Relaxed structures: Ni2Ga3

Films of Ni2Ga3 with (0001) faces were cut to different thicknesses. Each has the bulk's composition, and bare surfaces. The in-plane lattice was held at the bulk's, and all atoms relaxed.

The (0001) surface of Ni2Ga3 (P-3m1), 9.8 Å film, relaxed in PBE (VASP):
10
Lattice="4.0762 0 0 -2.0381 3.5301 0 0 0 21.4636" pbc="T T F"
Ga 0 2.353 6.565
Ni 2.038 1.177 7.519
Ga 0 0 8.186
Ni 0 2.353 9.05
Ga 2.038 1.177 9.987
Ga 0 2.353 11.477
Ni 2.038 1.177 12.414
Ga 0 0 13.278
Ni 0 2.353 13.945
Ga 2.038 1.177 14.899
